Relaxed structures: Fe2SnGe

In Fe2SnGe, a fraction x of the Ge atoms was replaced by Si. Every composition used one cell of 12 atoms with 3 of these sites, and the atoms and the lattice relaxed.

Fe2SnGe (Immm), relaxed in PBEsol (our DFT code):
{"group": "Immm", "cell": {"a": 4.208, "b": 4.219, "c": 5.959}, "sites": [["Fe", "4j", 0, 0.5, 0.2497], ["Ge", "2c", 0, 0, 0.5], ["Sn", "2a", 0, 0, 0]]}

Fe2SnGe (Immm), relaxed in AM05 (VASP):
{"group": "Immm", "cell": {"a": 4.206, "b": 4.21, "c": 5.95}, "sites": [["Fe", "4j", 0, 0.5, 0.2499], ["Ge", "2c", 0, 0, 0.5], ["Sn", "2a", 0, 0, 0]]}

Fe6Sn3SiGe2 (Immm), relaxed in AM05 (VASP):
{"group": "Immm", "cell": {"a": 4.172, "b": 5.914, "c": 12.574}, "sites": [["Fe", "4h", 0, 0.2556, 0.5], ["Fe", "8l", 0, 0.2479, 0.1646], ["Ge", "4i", 0, 0, 0.3338], ["Si", "2a", 0, 0, 0], ["Sn", "2d", 0, 0.5, 0], ["Sn", "4j", 0, 0.5, 0.3334]]}

Fe6Sn3SiGe2 (Immm), relaxed in r2SCAN (our DFT code):
{"group": "Immm", "cell": {"a": 4.157, "b": 5.936, "c": 12.707}, "sites": [["Fe", "4h", 0, 0.2571, 0.5], ["Fe", "8l", 0, 0.2496, 0.1647], ["Ge", "4i", 0, 0, 0.3338], ["Si", "2a", 0, 0, 0], ["Sn", "2d", 0, 0.5, 0], ["Sn", "4j", 0, 0.5, 0.3337]]}

Fe6Sn3SiGe2 (Immm), relaxed in HSE06 (our DFT code):
{"group": "Immm", "cell": {"a": 4.028, "b": 5.912, "c": 12.973}, "sites": [["Fe", "4h", 0, 0.2614, 0.5], ["Fe", "8l", 0, 0.2541, 0.165], ["Ge", "4i", 0, 0, 0.3334], ["Si", "2a", 0, 0, 0], ["Sn", "2d", 0, 0.5, 0], ["Sn", "4j", 0, 0.5, 0.3343]]}

Fe6Sn3SiGe2 (Immm), relaxed in LDA (CP2K):
{"group": "Immm", "cell": {"a": 4.091, "b": 5.877, "c": 12.634}, "sites": [["Fe", "4h", 0, 0.2588, 0.5], ["Fe", "8l", 0, 0.2516, 0.1647], ["Ge", "4i", 0, 0, 0.3339], ["Si", "2a", 0, 0, 0], ["Sn", "2d", 0, 0.5, 0], ["Sn", "4j", 0, 0.5, 0.3334]]}

Fe6Sn3Si2Ge (Immm), relaxed in AM05 (VASP):
{"group": "Immm", "cell": {"a": 4.143, "b": 5.875, "c": 12.488}, "sites": [["Fe", "4h", 0, 0.2539, 0.5], ["Fe", "8l", 0, 0.2472, 0.1683], ["Ge", "2d", 0, 0.5, 0], ["Si", "4j", 0, 0.5, 0.3329], ["Sn", "2a", 0, 0, 0], ["Sn", "4i", 0, 0, 0.3331]]}

Fe6Sn3Si2Ge (Immm), relaxed in r2SCAN (our DFT code):
{"group": "Immm", "cell": {"a": 4.146, "b": 5.895, "c": 12.563}, "sites": [["Fe", "4h", 0, 0.2534, 0.5], ["Fe", "8l", 0, 0.2466, 0.1683], ["Ge", "2d", 0, 0.5, 0], ["Si", "4j", 0, 0.5, 0.3329], ["Sn", "2a", 0, 0, 0], ["Sn", "4i", 0, 0, 0.333]]}

Fe6Sn3Si2Ge (Immm), relaxed in HSE06 (our DFT code):
{"group": "Immm", "cell": {"a": 4.028, "b": 5.871, "c": 12.796}, "sites": [["Fe", "4h", 0, 0.2488, 0.5], ["Fe", "8l", 0, 0.242, 0.1681], ["Ge", "2d", 0, 0.5, 0], ["Si", "4j", 0, 0.5, 0.333], ["Sn", "2a", 0, 0, 0], ["Sn", "4i", 0, 0, 0.3326]]}

Fe2SnSi (Immm), relaxed in PBEsol (our DFT code):
{"group": "Immm", "cell": {"a": 4.129, "b": 4.144, "c": 5.849}, "sites": [["Fe", "4j", 0, 0.5, 0.2495], ["Si", "2c", 0, 0, 0.5], ["Sn", "2a", 0, 0, 0]]}

Fe2SnSi (Immm), relaxed in AM05 (VASP):
{"group": "Immm", "cell": {"a": 4.122, "b": 4.13, "c": 5.835}, "sites": [["Fe", "4j", 0, 0.5, 0.2498], ["Si", "2c", 0, 0, 0.5], ["Sn", "2a", 0, 0, 0]]}

Fe2SnSi (Immm), relaxed in r2SCAN (our DFT code):
{"group": "Immm", "cell": {"a": 4.133, "b": 4.144, "c": 5.854}, "sites": [["Fe", "4j", 0, 0.5, 0.2496], ["Si", "2c", 0, 0, 0.5], ["Sn", "2a", 0, 0, 0]]}
